Relaxed structures: NbRuNiCu

In NbRuNiCu, every Ni atom was replaced by Rh or Pd. Each began in the structure of NbRuNiCu, and the atoms and the lattice relaxed within its symmetry.

NbRuNiCu (Pmmm), relaxed in optB88-vdW (VASP):
{"group": "Pmmm", "cell": {"a": 3.561, "b": 3.804, "c": 4.016}, "sites": [["Cu", "1g", 0, 0.5, 0.5], ["Nb", "1a", 0, 0, 0], ["Ni", "1d", 0.5, 0, 0.5], ["Ru", "1f", 0.5, 0.5, 0]]}

NbRuNiCu (Pmmm), relaxed in TM (VASP):
{"group": "Pmmm", "cell": {"a": 3.526, "b": 3.768, "c": 3.951}, "sites": [["Cu", "1g", 0, 0.5, 0.5], ["Nb", "1a", 0, 0, 0], ["Ni", "1d", 0.5, 0, 0.5], ["Ru", "1f", 0.5, 0.5, 0]]}

NbRuNiCu (Pmmm), relaxed in SCAN (VASP):
{"group": "Pmmm", "cell": {"a": 3.5, "b": 3.768, "c": 3.963}, "sites": [["Cu", "1g", 0, 0.5, 0.5], ["Nb", "1a", 0, 0, 0], ["Ni", "1d", 0.5, 0, 0.5], ["Ru", "1f", 0.5, 0.5, 0]]}

NbRuNiCu (Pmmm), relaxed in HSEsol (our DFT code):
{"group": "Pmmm", "cell": {"a": 3.439, "b": 3.741, "c": 3.978}, "sites": [["Cu", "1g", 0, 0.5, 0.5], ["Nb", "1a", 0, 0, 0], ["Ni", "1d", 0.5, 0, 0.5], ["Ru", "1f", 0.5, 0.5, 0]]}

NbRuNiCu (Pmmm), relaxed in HSE06 (our DFT code):
{"group": "Pmmm", "cell": {"a": 3.458, "b": 3.775, "c": 4.022}, "sites": [["Cu", "1g", 0, 0.5, 0.5], ["Nb", "1a", 0, 0, 0], ["Ni", "1d", 0.5, 0, 0.5], ["Ru", "1f", 0.5, 0.5, 0]]}

NbRuRhCu (Pmmm), relaxed in PBEsol (our DFT code):
{"group": "Pmmm", "cell": {"a": 3.563, "b": 3.893, "c": 3.976}, "sites": [["Cu", "1g", 0, 0.5, 0.5], ["Nb", "1a", 0, 0, 0], ["Rh", "1d", 0.5, 0, 0.5], ["Ru", "1f", 0.5, 0.5, 0]]}

NbRuRhCu (Pmmm), relaxed in optB88-vdW (VASP):
{"group": "Pmmm", "cell": {"a": 3.607, "b": 3.952, "c": 4.04}, "sites": [["Cu", "1g", 0, 0.5, 0.5], ["Nb", "1a", 0, 0, 0], ["Rh", "1d", 0.5, 0, 0.5], ["Ru", "1f", 0.5, 0.5, 0]]}

NbRuRhCu (Pmmm), relaxed in TM (VASP):
{"group": "Pmmm", "cell": {"a": 3.565, "b": 3.917, "c": 3.997}, "sites": [["Cu", "1g", 0, 0.5, 0.5], ["Nb", "1a", 0, 0, 0], ["Rh", "1d", 0.5, 0, 0.5], ["Ru", "1f", 0.5, 0.5, 0]]}

NbRuRhCu (Pmmm), relaxed in SCAN (VASP):
{"group": "Pmmm", "cell": {"a": 3.532, "b": 3.929, "c": 3.993}, "sites": [["Cu", "1g", 0, 0.5, 0.5], ["Nb", "1a", 0, 0, 0], ["Rh", "1d", 0.5, 0, 0.5], ["Ru", "1f", 0.5, 0.5, 0]]}

NbRuRhCu (Pmmm), relaxed in HSEsol (our DFT code):
{"group": "Pmmm", "cell": {"a": 3.463, "b": 3.931, "c": 3.988}, "sites": [["Cu", "1g", 0, 0.5, 0.5], ["Nb", "1a", 0, 0, 0], ["Rh", "1d", 0.5, 0, 0.5], ["Ru", "1f", 0.5, 0.5, 0]]}

NbRuRhCu (Pmmm), relaxed in HSE06 (our DFT code):
{"group": "Pmmm", "cell": {"a": 3.474, "b": 3.971, "c": 4.028}, "sites": [["Cu", "1g", 0, 0.5, 0.5], ["Nb", "1a", 0, 0, 0], ["Rh", "1d", 0.5, 0, 0.5], ["Ru", "1f", 0.5, 0.5, 0]]}

NbRuPdCu (Pmmm), relaxed in optB88-vdW (VASP):
{"group": "Pmmm", "cell": {"a": 3.627, "b": 3.827, "c": 4.223}, "sites": [["Cu", "1g", 0, 0.5, 0.5], ["Nb", "1a", 0, 0, 0], ["Pd", "1d", 0.5, 0, 0.5], ["Ru", "1f", 0.5, 0.5, 0]]}

NbRuPdCu (Pmmm), relaxed in TM (VASP):
{"group": "Pmmm", "cell": {"a": 3.594, "b": 3.793, "c": 4.156}, "sites": [["Cu", "1g", 0, 0.5, 0.5], ["Nb", "1a", 0, 0, 0], ["Pd", "1d", 0.5, 0, 0.5], ["Ru", "1f", 0.5, 0.5, 0]]}

NbRuPdCu (Pmmm), relaxed in SCAN (VASP):
{"group": "Pmmm", "cell": {"a": 3.572, "b": 3.791, "c": 4.168}, "sites": [["Cu", "1g", 0, 0.5, 0.5], ["Nb", "1a", 0, 0, 0], ["Pd", "1d", 0.5, 0, 0.5], ["Ru", "1f", 0.5, 0.5, 0]]}

NbRuPdCu (Pmmm), relaxed in HSEsol (our DFT code):
{"group": "Pmmm", "cell": {"a": 3.508, "b": 3.776, "c": 4.175}, "sites": [["Cu", "1g", 0, 0.5, 0.5], ["Nb", "1a", 0, 0, 0], ["Pd", "1d", 0.5, 0, 0.5], ["Ru", "1f", 0.5, 0.5, 0]]}

NbRuPdCu (Pmmm), relaxed in HSE06 (our DFT code):
{"group": "Pmmm", "cell": {"a": 3.525, "b": 3.811, "c": 4.22}, "sites": [["Cu", "1g", 0, 0.5, 0.5], ["Nb", "1a", 0, 0, 0], ["Pd", "1d", 0.5, 0, 0.5], ["Ru", "1f", 0.5, 0.5, 0]]}

NbRuRhCu (Pmmm), held on the lattice of NbRuNiCu, relaxed in r2SCAN (our DFT code):
{"group": "Pmmm", "cell": {"a": 3.517, "b": 3.766, "c": 3.987}, "sites": [["Cu", "1g", 0, 0.5, 0.5], ["Nb", "1a", 0, 0, 0], ["Rh", "1d", 0.5, 0, 0.5], ["Ru", "1f", 0.5, 0.5, 0]]}

NbRuRhCu (Pmmm), held on the lattice of NbRuNiCu, relaxed in PBEsol (our DFT code):
{"group": "Pmmm", "cell": {"a": 3.517, "b": 3.743, "c": 3.954}, "sites": [["Cu", "1g", 0, 0.5, 0.5], ["Nb", "1a", 0, 0, 0], ["Rh", "1d", 0.5, 0, 0.5], ["Ru", "1f", 0.5, 0.5, 0]]}

NbRuRhCu (Pmmm), held on the lattice of NbRuNiCu, relaxed in optB88-vdW (VASP):
{"group": "Pmmm", "cell": {"a": 3.56, "b": 3.804, "c": 4.016}, "sites": [["Cu", "1g", 0, 0.5, 0.5], ["Nb", "1a", 0, 0, 0], ["Rh", "1d", 0.5, 0, 0.5], ["Ru", "1f", 0.5, 0.5, 0]]}

NbRuRhCu (Pmmm), held on the lattice of NbRuNiCu, relaxed in TM (VASP):
{"group": "Pmmm", "cell": {"a": 3.523, "b": 3.769, "c": 3.952}, "sites": [["Cu", "1g", 0, 0.5, 0.5], ["Nb", "1a", 0, 0, 0], ["Rh", "1d", 0.5, 0, 0.5], ["Ru", "1f", 0.5, 0.5, 0]]}

NbRuRhCu (Pmmm), held on the lattice of NbRuNiCu, relaxed in SCAN (VASP):
{"group": "Pmmm", "cell": {"a": 3.5, "b": 3.768, "c": 3.963}, "sites": [["Cu", "1g", 0, 0.5, 0.5], ["Nb", "1a", 0, 0, 0], ["Rh", "1d", 0.5, 0, 0.5], ["Ru", "1f", 0.5, 0.5, 0]]}

NbRuRhCu (Pmmm), held on the lattice of NbRuNiCu, relaxed in HSEsol (our DFT code):
{"group": "Pmmm", "cell": {"a": 3.439, "b": 3.741, "c": 3.978}, "sites": [["Cu", "1g", 0, 0.5, 0.5], ["Nb", "1a", 0, 0, 0], ["Rh", "1d", 0.5, 0, 0.5], ["Ru", "1f", 0.5, 0.5, 0]]}

NbRuRhCu (Pmmm), held on the lattice of NbRuNiCu, relaxed in HSE06 (our DFT code):
{"group": "Pmmm", "cell": {"a": 3.458, "b": 3.775, "c": 4.022}, "sites": [["Cu", "1g", 0, 0.5, 0.5], ["Nb", "1a", 0, 0, 0], ["Rh", "1d", 0.5, 0, 0.5], ["Ru", "1f", 0.5, 0.5, 0]]}
